Relaxed structures: Ta3NbO10

In Ta3NbO10, one Ta atom in 6 (7-fold site) was replaced by W or Re. All runs used one cell of 28 atoms, in which the atoms and the lattice relaxed.

W substituting for Ta (7-fold site) in Ta3NbO10 (Pmm2), 1 in 6, spin-polarized, relaxed in PBE (VASP):
28
Lattice="0 -6.2262 -3.8496 0 -6.2262 3.8496 -7.4518 0 0" pbc="T T T"
O -3.726 -8.975 -1.885
O -5.428 -6.103 -1.929
O -2.024 -6.103 -1.929
O 0 -3.529 -1.927
O 0 -11.716 0
O -5.093 -10.415 0
O -2.359 -10.415 0
Nb 0 -9.483 0
W -3.726 -9.168 0
O -6.148 -8.068 0
O -1.303 -8.068 0
O -3.726 -7.094 0
Ta -5.568 -6.203 0
Ta -1.884 -6.203 0
O 0 -5.508 0
O -5.164 -4.184 0
O -2.288 -4.184 0
Nb 0 -3.333 0
Ta -3.726 -2.905 0
O -6.15 -1.858 0
O -1.302 -1.858 0
O -3.726 -0.845 0
Ta -5.602 -0.017 0
Ta -1.85 -0.017 0
O -3.726 -8.975 1.885
O -5.428 -6.103 1.929
O -2.024 -6.103 1.929
O 0 -3.529 1.927

Re substituting for Ta (7-fold site) in Ta3NbO10 (Pmm2), 1 in 6, spin-polarized, relaxed in PBE (VASP):
28
Lattice="0 -6.2117 -3.8617 0 -6.2117 3.8617 -7.4782 0 0" pbc="T T T"
O -3.739 -8.956 -1.878
O -5.624 -6.198 -1.933
O -1.854 -6.198 -1.933
O 0 -3.456 -1.925
Ta -5.63 -12.368 0
Ta -1.848 -12.368 0
O 0 -11.616 0
O -5.013 -10.493 0
O -2.465 -10.493 0
Nb 0 -9.389 0
Re -3.739 -9.107 0
O -6.101 -8.117 0
O -1.378 -8.117 0
O -3.739 -6.934 0
Ta -5.594 -6.123 0
Ta -1.884 -6.123 0
O 0 -5.392 0
O -5.071 -4.248 0
O -2.407 -4.248 0
Nb 0 -3.237 0
Ta -3.739 -2.81 0
O -6.053 -1.934 0
O -1.425 -1.934 0
O -3.739 -0.762 0
O -3.739 -8.956 1.878
O -5.624 -6.198 1.933
O -1.854 -6.198 1.933
O 0 -3.456 1.925
